Relaxed structures: Hf3TiVN5

A uniaxial stress strained Hf3TiVN5 along [010]. Positive strain is tensile. Indices refer to the conventional cell of the ordered crystal (Imm2). The atoms and the rest of the lattice relaxed, so that the only stress is the imposed one.

Hf3TiVN5 (Imm2), -1% uniaxial strain along [010], relaxed in PBE (VASP) (doubtful):
{"group": "Imm2", "cell": {"a": 3.137, "b": 4.38, "c": 15.644}, "sites": [["Hf", "2a", 0, 0, 0.4033], ["Hf", "2a", 0, 0, 0.5986], ["Hf", "2a", 0, 0, 0.7987], ["N", "2b", 0, 0.5, 0.0004], ["N", "2b", 0, 0.5, 0.1993], ["N", "2b", 0, 0.5, 0.402], ["N", "2b", 0, 0.5, 0.5999], ["N", "2b", 0, 0.5, 0.7985], ["Ti", "2a", 0, 0, 0.1975], ["V", "2a", 0, 0, 0.0019]]}

Hf3TiVN5 (Imm2), +1% uniaxial strain along [010], relaxed in PBE (VASP) (doubtful):
{"group": "Imm2", "cell": {"a": 3.127, "b": 4.468, "c": 15.569}, "sites": [["Hf", "2a", 0, 0, 0.4026], ["Hf", "2a", 0, 0, 0.5987], ["Hf", "2a", 0, 0, 0.7993], ["N", "2b", 0, 0.5, 0], ["N", "2b", 0, 0.5, 0.1996], ["N", "2b", 0, 0.5, 0.4027], ["N", "2b", 0, 0.5, 0.5996], ["N", "2b", 0, 0.5, 0.7978], ["Ti", "2a", 0, 0, 0.1965], ["V", "2a", 0, 0, 0.0031]]}

Hf3TiVN5 (Imm2), +2% uniaxial strain along [010], relaxed in PBE (VASP) (doubtful):
{"group": "Imm2", "cell": {"a": 3.122, "b": 4.512, "c": 15.536}, "sites": [["Hf", "2a", 0, 0, 0.4023], ["Hf", "2a", 0, 0, 0.5987], ["Hf", "2a", 0, 0, 0.7996], ["N", "2b", 0, 0.5, 0.1997], ["N", "2b", 0, 0.5, 0.4031], ["N", "2b", 0, 0.5, 0.5995], ["N", "2b", 0, 0.5, 0.7975], ["N", "2b", 0, 0.5, 0.9998], ["Ti", "2a", 0, 0, 0.1961], ["V", "2a", 0, 0, 0.0036]]}

Hf3TiVN5 (Imm2), +2% uniaxial strain along [010], other dimensions held, relaxed in PBE (VASP) (doubtful):
{"group": "Imm2", "cell": {"a": 3.132, "b": 4.512, "c": 15.606}, "sites": [["Hf", "2a", 0, 0, 0.4025], ["Hf", "2a", 0, 0, 0.5986], ["Hf", "2a", 0, 0, 0.7994], ["N", "2b", 0, 0.5, 0.1997], ["N", "2b", 0, 0.5, 0.4027], ["N", "2b", 0, 0.5, 0.5996], ["N", "2b", 0, 0.5, 0.7978], ["N", "2b", 0, 0.5, 0.9999], ["Ti", "2a", 0, 0, 0.1962], ["V", "2a", 0, 0, 0.0036]]}
